Relaxed structures: Cu2ZnGeTe4

In Cu2ZnGeTe4, one Ge atom in 5 was replaced by V or Nb. All runs used one cell of 40 atoms, in which the atoms and the lattice relaxed.

V substituting for Ge in Cu2ZnGeTe4 (I-42m), 1 in 5, spin-polarized, relaxed in r2SCAN (doubtful: the k-mesh, or the interpolation on it, may be too coarse):
{"group": "I-4", "cell": {"a": 13.463, "c": 11.982}, "sites": [["Cu", "2c", 0, 0.5, 0.25], ["Cu", "2d", 0, 0.5, 0.75], ["Cu", "8g", 0.0988, 0.7991, 0.7505], ["Cu", "8g", 0.1017, 0.7995, 0.2486], ["Ge", "8g", 0.1007, 0.2997, 0.0004], ["Te", "8g", 0.0484, 0.65, 0.8687], ["Te", "8g", 0.0503, 0.1508, 0.1331], ["Te", "8g", 0.0503, 0.149, 0.631], ["Te", "8g", 0.0509, 0.6502, 0.3674], ["Te", "8g", 0.2487, 0.7504, 0.6314], ["V", "2b", 0, 0, 0.5], ["Zn", "2a", 0, 0, 0], ["Zn", "8g", 0.0992, 0.2993, 0.5026]]}

V substituting for Ge in Cu2ZnGeTe4 (I-42m), 1 in 5, spin-polarized, relaxed in PBEsol (doubtful):
{"group": "I-4", "cell": {"a": 13.363, "c": 11.854}, "sites": [["Cu", "2c", 0, 0.5, 0.25], ["Cu", "2d", 0, 0.5, 0.75], ["Cu", "8g", 0.098, 0.8002, 0.7499], ["Cu", "8g", 0.1021, 0.7993, 0.2493], ["Ge", "8g", 0.1002, 0.2993, 0.0007], ["Te", "8g", 0.0489, 0.6505, 0.8665], ["Te", "8g", 0.0493, 0.1497, 0.1347], ["Te", "8g", 0.0502, 0.6503, 0.3668], ["Te", "8g", 0.0502, 0.1469, 0.6281], ["Te", "8g", 0.2483, 0.7507, 0.6331], ["V", "2b", 0, 0, 0.5], ["Zn", "2a", 0, 0, 0], ["Zn", "8g", 0.1002, 0.3004, 0.5019]]}

Nb substituting for Ge in Cu2ZnGeTe4 (I-42m), 1 in 5, spin-polarized, relaxed in r2SCAN:
{"group": "I-4", "cell": {"a": 13.507, "c": 11.984}, "sites": [["Cu", "2c", 0, 0.5, 0.25], ["Cu", "2d", 0, 0.5, 0.75], ["Cu", "8g", 0.0997, 0.7989, 0.7519], ["Cu", "8g", 0.1015, 0.7981, 0.2475], ["Ge", "8g", 0.1011, 0.299, 0.0008], ["Nb", "2b", 0, 0, 0.5], ["Te", "8g", 0.0469, 0.6503, 0.8686], ["Te", "8g", 0.05, 0.1504, 0.133], ["Te", "8g", 0.0515, 0.1525, 0.6312], ["Te", "8g", 0.0518, 0.6497, 0.3672], ["Te", "8g", 0.2484, 0.7505, 0.6315], ["Zn", "2a", 0, 0, 0], ["Zn", "8g", 0.0999, 0.3032, 0.5005]]}

Nb substituting for Ge in Cu2ZnGeTe4 (I-42m), 1 in 5, spin-polarized, relaxed in PBEsol (doubtful):
{"group": "I-4", "cell": {"a": 13.425, "c": 11.876}, "sites": [["Cu", "2c", 0, 0.5, 0.25], ["Cu", "2d", 0, 0.5, 0.75], ["Cu", "8g", 0.0996, 0.7995, 0.7519], ["Cu", "8g", 0.1013, 0.7979, 0.2469], ["Ge", "8g", 0.1001, 0.2998, 0.0015], ["Nb", "2b", 0, 0, 0.5], ["Te", "8g", 0.0491, 0.6507, 0.3658], ["Te", "8g", 0.0492, 0.1485, 0.1343], ["Te", "8g", 0.0492, 0.6499, 0.8663], ["Te", "8g", 0.0514, 0.1506, 0.6312], ["Te", "8g", 0.2481, 0.7508, 0.6331], ["Zn", "2a", 0, 0, 0], ["Zn", "8g", 0.1013, 0.3036, 0.4989]]}

Nb substituting for Ge in Cu2ZnGeTe4 (I-42m), 1 in 5, spin-polarized, relaxed in HSE06:
{"group": "I-4", "cell": {"a": 13.532, "c": 12.079}, "sites": [["Cu", "2c", 0, 0.5, 0.25], ["Cu", "2d", 0, 0.5, 0.75], ["Cu", "8g", 0.0997, 0.7988, 0.7515], ["Cu", "8g", 0.1008, 0.7991, 0.2481], ["Ge", "8g", 0.1014, 0.2989, 0.0009], ["Nb", "2b", 0, 0, 0.5], ["Te", "8g", 0.0448, 0.651, 0.8703], ["Te", "8g", 0.0509, 0.1518, 0.1312], ["Te", "8g", 0.0512, 0.1524, 0.6288], ["Te", "8g", 0.0535, 0.6493, 0.3687], ["Te", "8g", 0.2485, 0.7486, 0.6301], ["Zn", "2a", 0, 0, 0], ["Zn", "8g", 0.1003, 0.3042, 0.4996]]}

Nb substituting for Ge in Cu2ZnGeTe4 (I-42m), 1 in 5, spin-polarized, relaxed in HISS:
{"group": "I-4", "cell": {"a": 13.465, "c": 12.051}, "sites": [["Cu", "2c", 0, 0.5, 0.25], ["Cu", "2d", 0, 0.5, 0.75], ["Cu", "8g", 0.1001, 0.7984, 0.7516], ["Cu", "8g", 0.1005, 0.7991, 0.2482], ["Ge", "8g", 0.1016, 0.2988, 0.0009], ["Nb", "2b", 0, 0, 0.5], ["Te", "8g", 0.0441, 0.6511, 0.8714], ["Te", "8g", 0.0512, 0.1521, 0.13], ["Te", "8g", 0.0512, 0.1535, 0.6285], ["Te", "8g", 0.054, 0.6491, 0.3697], ["Te", "8g", 0.2483, 0.2512, 0.871], ["Zn", "2a", 0, 0, 0], ["Zn", "8g", 0.1004, 0.3049, 0.4994]]}
